Relaxed structures: FeWO4

A uniaxial stress strained FeWO4 along [001]. Positive strain is tensile. The atoms and the rest of the lattice relaxed, so that the only stress is the imposed one.

FeWO4 (P2/c), -2% uniaxial strain along [001], spin-polarized, relaxed in PBEsol (VASP):
{"group": "P2/c", "cell": {"a": 4.679, "b": 5.694, "c": 4.831, "beta": 90.83}, "sites": [["Fe", "2e", 0, 0.3474, 0.25], ["O", "4g", 0.2421, 0.3754, 0.9026], ["O", "4g", 0.2778, 0.11, 0.4218], ["W", "2f", 0.5, 0.1753, 0.75]]}

FeWO4 (P2/c), -1% uniaxial strain along [001], spin-polarized, relaxed in PBEsol (VASP):
{"group": "P2/c", "cell": {"a": 4.663, "b": 5.676, "c": 4.88, "beta": 90.63}, "sites": [["Fe", "2e", 0, 0.3478, 0.25], ["O", "4g", 0.2414, 0.3749, 0.9022], ["O", "4g", 0.278, 0.1111, 0.4233], ["W", "2f", 0.5, 0.174, 0.75]]}

FeWO4 (P2/c), +1% uniaxial strain along [001], spin-polarized, relaxed in PBEsol (VASP):
{"group": "P2/c", "cell": {"a": 4.631, "b": 5.642, "c": 4.979, "beta": 90.23}, "sites": [["Fe", "2e", 0, 0.3485, 0.25], ["O", "4g", 0.2401, 0.374, 0.901], ["O", "4g", 0.2785, 0.1133, 0.4263], ["W", "2f", 0.5, 0.1712, 0.75]]}

FeWO4 (P2/c), +2% uniaxial strain along [001], spin-polarized, relaxed in PBEsol (VASP):
{"group": "P2/c", "cell": {"a": 4.614, "b": 5.625, "c": 5.028, "beta": 90.04}, "sites": [["Fe", "2e", 0, 0.3487, 0.25], ["O", "4g", 0.2394, 0.3736, 0.9002], ["O", "4g", 0.2788, 0.1144, 0.4277], ["W", "2f", 0.5, 0.1699, 0.75]]}

FeWO4 (P2/c), +2% uniaxial strain along [001], other dimensions held, spin-polarized, relaxed in PBEsol (VASP):
{"group": "P2/c", "cell": {"a": 4.647, "b": 5.659, "c": 5.029, "beta": 90.43}, "sites": [["Fe", "2e", 0, 0.3493, 0.25], ["O", "4g", 0.2403, 0.3724, 0.8989], ["O", "4g", 0.2803, 0.1141, 0.4269], ["W", "2f", 0.5, 0.1706, 0.75]]}
